Relaxed structures: Sr3GeN3

One point defect at a time was put into Sr3GeN3: Sr vacancy; F interstitial. The perfect cell has 28 atoms. Its lattice was held, and the atoms relaxed.

Sr3GeN3 (R-3), relaxed in r2SCAN+rVV10:
{"group": "R-3", "cell": {"a": 9.641, "c": 9.757}, "sites": [["Ge", "6c", 0, 0, 0.3698], ["N", "18f", 0.0411, 0.2056, 0.6927], ["Sr", "18f", 0.051, 0.2802, 0.1709]]}

A neutral Sr vacancy in Sr3GeN3 (R-3), 28-atom cell, relaxed in r2SCAN:
27
Lattice="4.8382 -2.7934 6.5333 -4.8382 -2.7934 6.5333 0 -5.5867 -6.5333" pbc="T T T"
Ge 0.013 -5.59 -3.283
Ge -0.173 -5.553 0.014
N 1.593 -5.942 0.111
N -0.651 -3.825 0.18
N -1.365 -6.915 0.262
Sr 1.041 -7.924 1.631
Sr -3.093 -5.224 1.601
Sr 1.958 -3.834 1.611
Sr -2.239 -8.857 1.676
Sr -1.626 -2.091 1.659
N 0.622 -1.744 2.979
N 3.062 -8.166 3.177
N -3.543 -7.118 3.229
N -0.523 -9.398 3.46
N -3.025 -3.181 3.519
N 3.689 -4.047 3.635
Sr 2.543 -5.985 4.8
Sr 1.576 -9.257 4.892
Sr -3.976 -5.159 4.912
Sr -0.855 -3.204 4.927
Sr 2.388 -2.298 4.876
Sr -1.58 -7.527 4.993
N 0.65 -7.147 6.045
N -1.764 -5.2 6.296
N 1.213 -4.104 6.293
Ge 0.056 -5.531 6.821
Ge 0.036 -5.567 9.463

A neutral Sr vacancy in Sr3GeN3 (R-3), 28-atom cell, relaxed in PBEsol:
27
Lattice="4.8061 -2.7748 6.4889 -4.8061 -2.7748 6.4889 0 -5.5496 -6.4889" pbc="T T T"
Ge 0.013 -5.554 -3.234
Ge -0.172 -5.516 -0.018
N 1.599 -5.902 0.099
N -0.652 -3.782 0.171
N -1.365 -6.881 0.256
Sr 1.032 -7.859 1.62
Sr -3.058 -5.189 1.589
Sr 1.933 -3.812 1.601
Sr -2.235 -8.796 1.662
Sr -1.607 -2.07 1.651
N 0.624 -1.748 2.965
N 3.024 -8.114 3.169
N -3.507 -7.059 3.21
N -0.525 -9.321 3.431
N -2.99 -3.164 3.493
N 3.655 -4.031 3.61
Sr 2.517 -5.945 4.77
Sr 2.38 -2.285 4.842
Sr 1.558 -9.209 4.863
Sr -3.955 -5.119 4.88
Sr -0.845 -3.193 4.895
Sr -1.564 -7.47 4.955
N 0.652 -7.114 6.005
N -1.766 -5.167 6.257
N 1.214 -4.064 6.255
Ge 0.057 -5.497 6.781
Ge 0.035 -5.53 9.392

A neutral Sr vacancy in Sr3GeN3 (R-3), 28-atom cell, relaxed in r2SCAN+rVV10:
27
Lattice="4.8203 -2.783 6.5046 -4.8203 -2.783 6.5046 0 -5.566 -6.5046" pbc="T T T"
Ge 0.012 -5.57 -3.263
Ge -0.17 -5.534 0.006
N 1.595 -5.921 0.108
N -0.651 -3.809 0.179
N -1.358 -6.896 0.261
Sr 1.026 -7.891 1.633
Sr -3.069 -5.202 1.599
Sr 1.945 -3.823 1.612
Sr -1.626 -2.073 1.641
Sr -2.237 -8.831 1.659
N 0.62 -1.744 2.968
N 3.044 -8.134 3.168
N -3.528 -7.089 3.217
N -0.522 -9.359 3.443
N -3.009 -3.168 3.501
N 3.675 -4.035 3.617
Sr 2.533 -5.967 4.769
Sr 1.566 -9.23 4.882
Sr -3.964 -5.138 4.9
Sr -0.844 -3.19 4.892
Sr 2.387 -2.284 4.865
Sr -1.576 -7.496 4.965
N 0.649 -7.124 6.021
N -1.761 -5.178 6.268
N 1.213 -4.087 6.266
Ge 0.055 -5.51 6.793
Ge 0.036 -5.546 9.417

A neutral F interstitial in Sr3GeN3 (R-3), 28-atom cell, relaxed in r2SCAN:
{"group": "R-3", "cell": {"a": 9.676, "c": 19.6}, "sites": [["F", "3a", 0, 0, 0], ["Ge", "6c", 0, 0, 0.1881], ["Ge", "6c", 0, 0, 0.3202], ["N", "18f", 0.0391, 0.2057, 0.1595], ["N", "18f", 0.0441, 0.2064, 0.6524], ["Sr", "18f", 0.0446, 0.2597, 0.9182], ["Sr", "18f", 0.0447, 0.4383, 0.0828]]}

A neutral F interstitial in Sr3GeN3 (R-3), 28-atom cell, relaxed in PBEsol:
{"group": "R-3", "cell": {"a": 9.612, "c": 19.467}, "sites": [["F", "3a", 0, 0, 0], ["Ge", "6c", 0, 0, 0.1879], ["Ge", "6c", 0, 0, 0.3199], ["N", "18f", 0.0395, 0.2074, 0.1592], ["N", "18f", 0.0441, 0.2079, 0.6526], ["Sr", "18f", 0.0447, 0.2594, 0.9184], ["Sr", "18f", 0.0459, 0.4391, 0.0831]]}

A neutral F interstitial in Sr3GeN3 (R-3), 28-atom cell, relaxed in r2SCAN+rVV10:
{"group": "R-3", "cell": {"a": 9.641, "c": 19.514}, "sites": [["F", "3a", 0, 0, 0], ["Ge", "6c", 0, 0, 0.1879], ["Ge", "6c", 0, 0, 0.3199], ["N", "18f", 0.039, 0.2061, 0.1594], ["N", "18f", 0.0445, 0.207, 0.6526], ["Sr", "18f", 0.0449, 0.4386, 0.0832], ["Sr", "18f", 0.0452, 0.26, 0.9187]]}
